Computed properties of RbNaZrF6 (P312)

RbNaZrF6 was modelled from CsLiZrF6 (P312) by replacing Cs by Rb, then replacing Li by Na.

Method
We optimised the atoms and lattice with plane-wave r2SCAN in our DFT code, keeping the symmetry. We then ran the hybrid HSE06 (VASP) and the hybrid PBE0+SOC (our DFT code) on the result. For comparison we relaxed it with PBEsol (our DFT code).

Computing times, on virtual CPUs of a shared AMD EPYC server
Method | k-points | One run
r2SCAN (our DFT code) | 6×6×5 | 41 s on 1 CPU
PBEsol (our DFT code) | 6×6×5 | 23 s on 1 CPU
SCAN (GPAW) | 6×6×5 | not given
TASK (VASP) | 6×6×5 | not given
HSE06 (VASP) | 3×3×3 | not given
PBE0+SOC (our DFT code) | 3×3×3 | 2.2 min on 2 CPUs
HSE06+BSE (VASP) | 4×4×3 | not given
One run is the wall time to compute the 9-atom cell from scratch, at fixed geometry with those k-points, plus any analysis of its bands, orbitals and charges, which differs between methods. The time of a method with +BSE in its name includes its semilocal bands and screening, but not the run whose gap it borrows.

PBE0 is a global hybrid on PBE. PBE0 typically makes a semiconductor's gap 0.5 eV too wide.

Structure
Trigonal, P312 (No. 149), with a = 5.847 Å, c = 5.794 Å
Na 1d (1/3, 2/3, 1/2)
F 6l (0.3960, 0.0348, 0.305)
Zr 1f (2/3, 1/3, 1/2)
Rb 1a (0, 0, 0)

Rb has 6 F at 2.84 Å; Na has 6 F at 2.29 Å; Zr has 6 F at 2.02 Å.

Properties
Property | Method and value
Band gap (eV) | r2SCAN gives 7.89, HSE06 gives 9.32, PBEsol gives 7.18, PBE0+SOC gives 10.08
Formation energy (eV/atom) | r2SCAN gives −3.634, PBEsol gives −3.386
Volume per atom (Å³) | r2SCAN gives 19.06, PBEsol gives 19.16
Mean static permittivity | r2SCAN gives 5.0, PBEsol gives 5.3
Bulk modulus (GPa) | PBEsol gives 20
Harmonic-mean electron mass (m_e) | PBEsol gives 1.034
Mean electronic permittivity | r2SCAN gives 1.87, PBEsol gives 1.93
Shear modulus (GPa) | PBEsol gives 9
Debye temperature from elasticity (K) | PBEsol gives 216
Highest TO phonon at Γ (cm⁻¹) | r2SCAN gives 569, PBEsol gives 563

In r2SCAN the gap is direct; the valence edge is mainly F p; the conduction edge is mainly Zr d. SCAN in the program GPAW disagrees on the harmonic-mean electron mass, giving 1.732 m_e. Local-orbital LDA in the program SIESTA disagrees on the volume per atom, giving 16.81 Å³. Excitons were added by the Bethe-Salpeter equation (HSE06+BSE, in VASP), on PBEsol bands moved rigidly to the gap of HSE06. In tests, such excitons' binding energies lay up to 35% above those of published calculations. The ions are held still. In a polar crystal their screening weakens the real binding, at times severalfold if it is well under 1 eV. The equation's k-mesh and limited bands can put its refractive index 5% off, or 10% near the absorption edge. HSE06's gap is often 1 to 3 eV too narrow in a wide-gap crystal, and about 1 eV in a thin film, which puts the excitons too low by as much, and an index up to 15% too high. In HSE06+BSE, the lowest direct exciton's binding energy is 4.10 eV, the lowest bright exciton's energy is 6.27 eV and the mean refractive index at 589 nm is 1.47. The binding energy counts from the smallest direct gap, and that exciton is dark or weak.

Stability
At 0 K, r2SCAN finds no imaginary vibration at the zone centre.